Relaxed structures: Ir7Si

One point defect at a time was put into Ir7Si: Si vacancy; Ir vacancy (next to 10 Ir and 2 Si); B interstitial. The perfect cell has 32 atoms. Its lattice was held, and the atoms relaxed.

Ir7Si (Fm-3m), relaxed in r2SCAN:
{"group": "Fm-3m", "cell": {"a": 7.648}, "sites": [["Ir", "4a", 0, 0, 0], ["Ir", "24d", 0, 0.25, 0.25], ["Si", "4b", 0, 0, 0.5]]}

Ir7Si (Fm-3m), relaxed in PBEsol:
{"group": "Fm-3m", "cell": {"a": 7.623}, "sites": [["Ir", "4a", 0, 0, 0], ["Ir", "24d", 0, 0.25, 0.25], ["Si", "4b", 0, 0, 0.5]]}

Ir7Si (Fm-3m), relaxed in r2SCAN+rVV10:
{"group": "Fm-3m", "cell": {"a": 7.627}, "sites": [["Ir", "4a", 0, 0, 0], ["Ir", "24d", 0, 0.25, 0.25], ["Si", "4b", 0, 0, 0.5]]}

A neutral Si vacancy in Ir7Si (Fm-3m), 32-atom cell, relaxed in r2SCAN:
{"group": "Pm-3m", "cell": {"a": 7.648}, "sites": [["Ir", "1a", 0, 0, 0], ["Ir", "3c", 0, 0.5, 0.5], ["Ir", "12i", 0, 0.2501, 0.2501], ["Ir", "12j", 0.2495, 0.2495, 0.5], ["Si", "3d", 0, 0, 0.5]]}

A neutral Si vacancy in Ir7Si (Fm-3m), 32-atom cell, relaxed in PBEsol:
{"group": "Pm-3m", "cell": {"a": 7.623}, "sites": [["Ir", "1a", 0, 0, 0], ["Ir", "3c", 0, 0.5, 0.5], ["Ir", "12i", 0, 0.2502, 0.2502], ["Ir", "12j", 0.2501, 0.2501, 0.5], ["Si", "3d", 0, 0, 0.5]]}

A neutral Ir vacancy (next to 10 Ir and 2 Si) in Ir7Si (Fm-3m), 32-atom cell, relaxed in r2SCAN:
{"group": "Cmmm", "cell": {"a": 10.815, "b": 10.815, "c": 7.648}, "sites": [["Ir", "2a", 0, 0, 0], ["Ir", "2c", 0, 0.5, 0.5], ["Ir", "2d", 0, 0, 0.5], ["Ir", "4e", 0.25, 0.25, 0], ["Ir", "4f", 0.25, 0.25, 0.5], ["Ir", "4g", 0.2497, 0.5, 0], ["Ir", "4j", 0, 0.2505, 0.5], ["Ir", "16r", 0.1237, 0.3754, 0.2481], ["Ir", "16r", 0.1256, 0.1239, 0.2505], ["Si", "4h", 0.2459, 0, 0.5], ["Si", "4i", 0, 0.2616, 0]]}

A neutral Ir vacancy (next to 10 Ir and 2 Si) in Ir7Si (Fm-3m), 32-atom cell, relaxed in PBEsol:
{"group": "Cmmm", "cell": {"a": 10.781, "b": 10.781, "c": 7.623}, "sites": [["Ir", "2a", 0, 0, 0], ["Ir", "2c", 0, 0.5, 0.5], ["Ir", "2d", 0, 0, 0.5], ["Ir", "4e", 0.25, 0.25, 0], ["Ir", "4f", 0.25, 0.25, 0.5], ["Ir", "4g", 0.2492, 0.5, 0], ["Ir", "4j", 0, 0.2505, 0.5], ["Ir", "16r", 0.1239, 0.3756, 0.2483], ["Ir", "16r", 0.1255, 0.1241, 0.2503], ["Si", "4h", 0.2469, 0, 0.5], ["Si", "4i", 0, 0.2611, 0]]}

A neutral B interstitial in Ir7Si (Fm-3m), 32-atom cell, relaxed in r2SCAN:
{"group": "P4mm", "cell": {"a": 7.648, "c": 7.648}, "sites": [["B", "1b", 0.5, 0.5, 0.6828], ["Ir", "1a", 0, 0, 0.0048], ["Ir", "1b", 0.5, 0.5, 0.0027], ["Ir", "2c", 0, 0.5, 0.5044], ["Ir", "4d", 0.2437, 0.2437, 0.5045], ["Ir", "4d", 0.2478, 0.2478, 0.0055], ["Ir", "4e", 0, 0.2487, 0.7552], ["Ir", "4e", 0, 0.2513, 0.2525], ["Ir", "4f", 0.2386, 0.5, 0.7595], ["Ir", "4f", 0.2445, 0.5, 0.2506], ["Si", "1a", 0, 0, 0.5051], ["Si", "1b", 0.5, 0.5, 0.426], ["Si", "2c", 0, 0.5, 0.0041]]}

A neutral B interstitial in Ir7Si (Fm-3m), 32-atom cell, relaxed in PBEsol:
{"group": "P4mm", "cell": {"a": 7.623, "c": 7.623}, "sites": [["B", "1b", 0.5, 0.5, 0.7046], ["Ir", "1a", 0, 0, 0.0033], ["Ir", "1b", 0.5, 0.5, 0.0006], ["Ir", "2c", 0, 0.5, 0.5024], ["Ir", "4d", 0.2468, 0.2468, 0.0043], ["Ir", "4d", 0.2475, 0.2475, 0.5029], ["Ir", "4e", 0, 0.2461, 0.7513], ["Ir", "4e", 0, 0.2504, 0.2528], ["Ir", "4f", 0.2336, 0.5, 0.7589], ["Ir", "4f", 0.2463, 0.5, 0.2494], ["Si", "1a", 0, 0, 0.5051], ["Si", "1b", 0.5, 0.5, 0.4394], ["Si", "2c", 0, 0.5, 0.0068]]}

A neutral B interstitial in Ir7Si (Fm-3m), 32-atom cell, relaxed in r2SCAN+rVV10:
{"group": "P4mm", "cell": {"a": 7.627, "c": 7.627}, "sites": [["B", "1b", 0.5, 0.5, 0.6881], ["Ir", "1a", 0, 0, 0.0044], ["Ir", "1b", 0.5, 0.5, 0.0016], ["Ir", "2c", 0, 0.5, 0.5039], ["Ir", "4d", 0.2447, 0.2447, 0.5041], ["Ir", "4d", 0.2476, 0.2476, 0.0052], ["Ir", "4e", 0, 0.2479, 0.7543], ["Ir", "4e", 0, 0.2511, 0.2525], ["Ir", "4f", 0.237, 0.5, 0.7594], ["Ir", "4f", 0.2451, 0.5, 0.2504], ["Si", "1a", 0, 0, 0.5052], ["Si", "1b", 0.5, 0.5, 0.4296], ["Si", "2c", 0, 0.5, 0.005]]}
